Relaxed structures: InGaAl4As6

In InGaAl4As6, one As atom in 24 (site 1 of 6) was replaced by P, Se or Sb. All runs used one cell of 48 atoms, in which the atoms and the lattice relaxed.

InGaAl4As6 (P3m1), relaxed in r2SCAN+D3(BJ)-ATM:
{"group": "P3m1", "cell": {"a": 4.036, "c": 19.971}, "sites": [["Al", "1b", "1/3", "2/3", 0.6695], ["Al", "1c", "2/3", "1/3", 0.1605], ["Al", "1c", "2/3", "1/3", 0.5063], ["Al", "1c", "2/3", "1/3", 0.8331], ["As", "1b", "1/3", "2/3", 0.2], ["As", "1b", "1/3", "2/3", 0.5464], ["As", "1b", "1/3", "2/3", 0.8731], ["As", "1c", "2/3", "1/3", 0.0372], ["As", "1c", "2/3", "1/3", 0.3842], ["As", "1c", "2/3", "1/3", 0.71], ["Ga", "1b", "1/3", "2/3", 0.9961], ["In", "1b", "1/3", "2/3", 0.3315]]}

P substituting for As (site 1 of 6) in InGaAl4As6 (P3m1), 1 in 24, relaxed in r2SCAN:
{"group": "P3m1", "cell": {"a": 8.091, "c": 20.014}, "sites": [["Al", "1a", 0, 0, 0.3307], ["Al", "1c", "2/3", "1/3", 0.1664], ["Al", "1c", "2/3", "1/3", 0.4934], ["Al", "1c", "2/3", "1/3", 0.8397], ["Al", "3d", 0.0001, 0.5001, 0.3297], ["Al", "3d", 0.1634, 0.3268, 0.1658], ["Al", "3d", 0.1662, 0.3325, 0.8402], ["Al", "3d", 0.1668, 0.3337, 0.4936], ["As", "1a", 0, 0, 0.4538], ["As", "1a", 0, 0, 0.7999], ["As", "1c", "2/3", "1/3", 0.2896], ["As", "1c", "2/3", "1/3", 0.6158], ["As", "1c", "2/3", "1/3", 0.9628], ["As", "3d", 0.0001, 0.5001, 0.4531], ["As", "3d", 0.0003, 0.5002, 0.1269], ["As", "3d", 0.0004, 0.5002, 0.8004], ["As", "3d", 0.166, 0.332, 0.9637], ["As", "3d", 0.1661, 0.3322, 0.2892], ["As", "3d", 0.1668, 0.3337, 0.6158], ["Ga", "1a", 0, 0, 0.0071], ["Ga", "3d", 0.5001, 0.0002, 0.004], ["In", "1a", 0, 0, 0.6682], ["In", "3d", 0, 0.5, 0.6687], ["P", "1a", 0, 0, 0.127]]}

P substituting for As (site 1 of 6) in InGaAl4As6 (P3m1), 1 in 24, relaxed in PBEsol:
{"group": "P3m1", "cell": {"a": 8.082, "c": 19.969}, "sites": [["Al", "1a", 0, 0, 0.3308], ["Al", "1c", "2/3", "1/3", 0.1662], ["Al", "1c", "2/3", "1/3", 0.4934], ["Al", "1c", "2/3", "1/3", 0.8395], ["Al", "3d", 0.0002, 0.5001, 0.3296], ["Al", "3d", 0.1632, 0.3264, 0.1656], ["Al", "3d", 0.1662, 0.3323, 0.8401], ["Al", "3d", 0.1669, 0.3338, 0.4936], ["As", "1a", 0, 0, 0.4541], ["As", "1a", 0, 0, 0.7997], ["As", "1c", "2/3", "1/3", 0.2896], ["As", "1c", "2/3", "1/3", 0.6161], ["As", "1c", "2/3", "1/3", 0.9629], ["As", "3d", 0.0001, 0.5001, 0.4532], ["As", "3d", 0.0005, 0.5002, 0.8004], ["As", "3d", 0.0005, 0.5002, 0.1269], ["As", "3d", 0.1659, 0.3318, 0.9639], ["As", "3d", 0.166, 0.3321, 0.2892], ["As", "3d", 0.1669, 0.3338, 0.6162], ["Ga", "1a", 0, 0, 0.0071], ["Ga", "3d", 0.5001, 0.0002, 0.0039], ["In", "1a", 0, 0, 0.6682], ["In", "3d", 0.5, 0, 0.6689], ["P", "1a", 0, 0, 0.1269]]}

P substituting for As (site 1 of 6) in InGaAl4As6 (P3m1), 1 in 24, relaxed in r2SCAN+D3(BJ)-ATM:
{"group": "P3m1", "cell": {"a": 8.06, "c": 19.943}, "sites": [["Al", "1a", 0, 0, 0.3307], ["Al", "1c", "2/3", "1/3", 0.1664], ["Al", "1c", "2/3", "1/3", 0.4933], ["Al", "1c", "2/3", "1/3", 0.8397], ["Al", "3d", 0.0002, 0.5001, 0.3297], ["Al", "3d", 0.1634, 0.3268, 0.1658], ["Al", "3d", 0.1662, 0.3325, 0.8402], ["Al", "3d", 0.1668, 0.3337, 0.4935], ["As", "1a", 0, 0, 0.4538], ["As", "1a", 0, 0, 0.7999], ["As", "1c", "2/3", "1/3", 0.2896], ["As", "1c", "2/3", "1/3", 0.6157], ["As", "1c", "2/3", "1/3", 0.9629], ["As", "3d", 0.0001, 0.5001, 0.4531], ["As", "3d", 0.0004, 0.5002, 0.1269], ["As", "3d", 0.0004, 0.5002, 0.8005], ["As", "3d", 0.166, 0.3319, 0.9638], ["As", "3d", 0.1661, 0.3322, 0.2891], ["As", "3d", 0.1669, 0.3337, 0.6158], ["Ga", "1a", 0, 0, 0.0071], ["Ga", "3d", 0.5001, 0.0002, 0.004], ["In", "1a", 0, 0, 0.6683], ["In", "3d", 0.5, 0, 0.6688], ["P", "1a", 0, 0, 0.127]]}

Se substituting for As (site 1 of 6) in InGaAl4As6 (P3m1), 1 in 24, relaxed in r2SCAN:
{"group": "P3m1", "cell": {"a": 8.124, "c": 20.042}, "sites": [["Al", "1a", 0, 0, 0.331], ["Al", "1c", "2/3", "1/3", 0.1684], ["Al", "1c", "2/3", "1/3", 0.494], ["Al", "1c", "2/3", "1/3", 0.8391], ["Al", "3d", 0.1667, 0.3333, 0.4941], ["Al", "3d", 0.167, 0.334, 0.8392], ["Al", "3d", 0.1721, 0.3443, 0.1685], ["Al", "3d", 0.5003, 0.0005, 0.3311], ["As", "1a", 0, 0, 0.4538], ["As", "1a", 0, 0, 0.8006], ["As", "1c", "2/3", "1/3", 0.2909], ["As", "1c", "2/3", "1/3", 0.616], ["As", "1c", "2/3", "1/3", 0.9624], ["As", "3d", 0.0001, 0.5001, 0.4539], ["As", "3d", 0.1666, 0.3332, 0.6162], ["As", "3d", 0.1666, 0.3332, 0.2905], ["As", "3d", 0.1686, 0.3372, 0.9629], ["As", "3d", 0.5001, 0.0001, 0.8001], ["As", "3d", 0.501, 0.0021, 0.1264], ["Ga", "1a", 0, 0, 0.9945], ["Ga", "3d", 0.501, 0.0019, 0.0022], ["In", "1a", 0, 0, 0.6688], ["In", "3d", 0.5001, 0.0001, 0.6685], ["Se", "1a", 0, 0, 0.1277]]}

Se substituting for As (site 1 of 6) in InGaAl4As6 (P3m1), 1 in 24, relaxed in PBEsol:
{"group": "P3m1", "cell": {"a": 8.114, "c": 20.008}, "sites": [["Al", "1a", 0, 0, 0.3313], ["Al", "1c", "2/3", "1/3", 0.1687], ["Al", "1c", "2/3", "1/3", 0.494], ["Al", "1c", "2/3", "1/3", 0.8386], ["Al", "3d", 0.1667, 0.3333, 0.4942], ["Al", "3d", 0.1669, 0.3338, 0.839], ["Al", "3d", 0.1717, 0.3434, 0.1683], ["Al", "3d", 0.5002, 0.0004, 0.3311], ["As", "1a", 0, 0, 0.454], ["As", "1a", 0, 0, 0.8005], ["As", "1c", "2/3", "1/3", 0.2912], ["As", "1c", "2/3", "1/3", 0.6164], ["As", "1c", "2/3", "1/3", 0.9621], ["As", "3d", 0, 0.5, 0.8], ["As", "3d", 0.0002, 0.5001, 0.454], ["As", "3d", 0.1664, 0.3329, 0.2906], ["As", "3d", 0.1665, 0.3331, 0.6165], ["As", "3d", 0.1687, 0.3374, 0.9629], ["As", "3d", 0.5013, 0.0026, 0.1261], ["Ga", "1a", 0, 0, 0.9946], ["Ga", "3d", 0.5011, 0.0022, 0.0021], ["In", "1a", 0, 0, 0.669], ["In", "3d", 0.5, 0, 0.6686], ["Se", "1a", 0, 0, 0.1272]]}

Se substituting for As (site 1 of 6) in InGaAl4As6 (P3m1), 1 in 24, relaxed in r2SCAN+D3(BJ)-ATM:
{"group": "P3m1", "cell": {"a": 8.094, "c": 19.961}, "sites": [["Al", "1a", 0, 0, 0.331], ["Al", "1c", "2/3", "1/3", 0.1682], ["Al", "1c", "2/3", "1/3", 0.4938], ["Al", "1c", "2/3", "1/3", 0.8391], ["Al", "3d", 0.1667, 0.3333, 0.494], ["Al", "3d", 0.167, 0.334, 0.8393], ["Al", "3d", 0.1722, 0.3445, 0.1683], ["Al", "3d", 0.5003, 0.0005, 0.331], ["As", "1a", 0, 0, 0.4538], ["As", "1a", 0, 0, 0.8007], ["As", "1c", "2/3", "1/3", 0.2908], ["As", "1c", "2/3", "1/3", 0.616], ["As", "1c", "2/3", "1/3", 0.9625], ["As", "3d", 0.0002, 0.5001, 0.4538], ["As", "3d", 0.1666, 0.3332, 0.2905], ["As", "3d", 0.1666, 0.3332, 0.6162], ["As", "3d", 0.1685, 0.3371, 0.963], ["As", "3d", 0.5, 0.0001, 0.8003], ["As", "3d", 0.5011, 0.0022, 0.1263], ["Ga", "1a", 0, 0, 0.9948], ["Ga", "3d", 0.501, 0.0019, 0.0022], ["In", "1a", 0, 0, 0.6689], ["In", "3d", 0.5001, 0.0001, 0.6687], ["Se", "1a", 0, 0, 0.1276]]}

Sb substituting for As (site 1 of 6) in InGaAl4As6 (P3m1), 1 in 24, relaxed in r2SCAN:
{"group": "P3m1", "cell": {"a": 8.134, "c": 20.111}, "sites": [["Al", "1a", 0, 0, 0.3303], ["Al", "1c", "2/3", "1/3", 0.1678], ["Al", "1c", "2/3", "1/3", 0.4945], ["Al", "1c", "2/3", "1/3", 0.8392], ["Al", "3d", 0.1663, 0.3327, 0.4942], ["Al", "3d", 0.1676, 0.3352, 0.8379], ["Al", "3d", 0.1738, 0.3477, 0.1694], ["Al", "3d", 0.5002, 0.0004, 0.3323], ["As", "1a", 0, 0, 0.4536], ["As", "1a", 0, 0, 0.7998], ["As", "1c", "2/3", "1/3", 0.291], ["As", "1c", "2/3", "1/3", 0.616], ["As", "1c", "2/3", "1/3", 0.9628], ["As", "3d", 0.1663, 0.3327, 0.616], ["As", "3d", 0.1679, 0.3357, 0.292], ["As", "3d", 0.1681, 0.3362, 0.9606], ["As", "3d", 0.5002, 0.0003, 0.455], ["As", "3d", 0.5003, 0.0005, 0.1268], ["As", "3d", 0.5005, 0.0009, 0.7988], ["Ga", "1a", 0, 0, 0.9966], ["Ga", "3d", 0.0007, 0.5003, 0.0034], ["In", "1a", 0, 0, 0.6685], ["In", "3d", 0.5, 0.0001, 0.6676], ["Sb", "1a", 0, 0, 0.1259]]}

Sb substituting for As (site 1 of 6) in InGaAl4As6 (P3m1), 1 in 24, relaxed in PBEsol:
{"group": "P3m1", "cell": {"a": 8.124, "c": 20.063}, "sites": [["Al", "1a", 0, 0, 0.33], ["Al", "1c", "2/3", "1/3", 0.1678], ["Al", "1c", "2/3", "1/3", 0.4946], ["Al", "1c", "2/3", "1/3", 0.839], ["Al", "3d", 0.1662, 0.3324, 0.4942], ["Al", "3d", 0.1677, 0.3354, 0.8377], ["Al", "3d", 0.1739, 0.3478, 0.1693], ["Al", "3d", 0.5002, 0.0005, 0.3323], ["As", "1a", 0, 0, 0.4534], ["As", "1a", 0, 0, 0.8], ["As", "1c", "2/3", "1/3", 0.2911], ["As", "1c", "2/3", "1/3", 0.6164], ["As", "1c", "2/3", "1/3", 0.9629], ["As", "3d", 0.1662, 0.3324, 0.6163], ["As", "3d", 0.1679, 0.3359, 0.2921], ["As", "3d", 0.1682, 0.3364, 0.9607], ["As", "3d", 0.5001, 0.0003, 0.4552], ["As", "3d", 0.5004, 0.0008, 0.1266], ["As", "3d", 0.5005, 0.001, 0.7986], ["Ga", "1a", 0, 0, 0.9964], ["Ga", "3d", 0.0006, 0.5003, 0.0032], ["In", "1a", 0, 0, 0.6689], ["In", "3d", 0.5, 0, 0.6676], ["Sb", "1a", 0, 0, 0.1258]]}

Sb substituting for As (site 1 of 6) in InGaAl4As6 (P3m1), 1 in 24, relaxed in r2SCAN+D3(BJ)-ATM:
{"group": "P3m1", "cell": {"a": 8.103, "c": 20.039}, "sites": [["Al", "1a", 0, 0, 0.3302], ["Al", "1c", "2/3", "1/3", 0.1678], ["Al", "1c", "2/3", "1/3", 0.4945], ["Al", "1c", "2/3", "1/3", 0.8392], ["Al", "3d", 0.1663, 0.3326, 0.4941], ["Al", "3d", 0.1676, 0.3352, 0.8379], ["Al", "3d", 0.1739, 0.3478, 0.1694], ["Al", "3d", 0.5002, 0.0004, 0.3323], ["As", "1a", 0, 0, 0.4535], ["As", "1a", 0, 0, 0.8], ["As", "1c", "2/3", "1/3", 0.291], ["As", "1c", "2/3", "1/3", 0.616], ["As", "1c", "2/3", "1/3", 0.9628], ["As", "3d", 0.1663, 0.3326, 0.616], ["As", "3d", 0.1679, 0.3358, 0.292], ["As", "3d", 0.1682, 0.3363, 0.9606], ["As", "3d", 0.5002, 0.0003, 0.4549], ["As", "3d", 0.5003, 0.0007, 0.1268], ["As", "3d", 0.5005, 0.001, 0.7988], ["Ga", "1a", 0, 0, 0.9966], ["Ga", "3d", 0.0006, 0.5003, 0.0034], ["In", "1a", 0, 0, 0.6687], ["In", "3d", 0.5, 0.0001, 0.6677], ["Sb", "1a", 0, 0, 0.1258]]}
